Relaxed structures: ScZnAlO4

In ScZnAlO4, one Al atom in 4 was replaced by Si, Sn or Hg. All runs used one cell of 28 atoms, in which the atoms and the lattice relaxed.

Sn substituting for Al in ScZnAlO4 (R3m), 1 in 4, spin-polarized, relaxed in PBEsol (VASP):
{"group": "R3m", "cell": {"a": 6.547, "c": 25.552}, "sites": [["Al", "9b", 0.1682, 0.3363, 0.5487], ["O", "3a", 0, 0, 0.1276], ["O", "3a", 0, 0, 0.2919], ["O", "3a", 0, 0, 0.7023], ["O", "3a", 0, 0, 0.8815], ["O", "9b", 0.1678, 0.3357, 0.4732], ["O", "9b", 0.1695, 0.339, 0.035], ["O", "9b", 0.1702, 0.3403, 0.6231], ["O", "9b", 0.1822, 0.3644, 0.2167], ["Sc", "3a", 0, 0, 0.9974], ["Sc", "9b", 0.1678, 0.3356, 0.3286], ["Sn", "3a", 0, 0, 0.2101], ["Zn", "3a", 0, 0, 0.7798], ["Zn", "9b", 0.1736, 0.3472, 0.1111]]}

Hg substituting for Al in ScZnAlO4 (R3m), 1 in 4, spin-polarized, relaxed in PBEsol (VASP) (doubtful):
{"group": "R3m", "cell": {"a": 6.571, "c": 25.333}, "sites": [["Al", "9b", 0.0035, 0.5017, 0.7845], ["Hg", "3a", 0, 0, 0.7908], ["O", "3a", 0, 0, 0.1191], ["O", "3a", 0, 0, 0.2987], ["O", "3a", 0, 0, 0.7075], ["O", "3a", 0, 0, 0.8746], ["O", "9b", 0.0044, 0.5022, 0.8607], ["O", "9b", 0.009, 0.5045, 0.298], ["O", "9b", 0.0122, 0.5061, 0.7094], ["O", "9b", 0.0452, 0.5226, 0.1155], ["Sc", "3a", 0, 0, 0.0009], ["Sc", "9b", 0.0044, 0.5022, 0.0062], ["Zn", "3a", 0, 0, 0.2207], ["Zn", "9b", 0.0175, 0.5088, 0.2215]]}
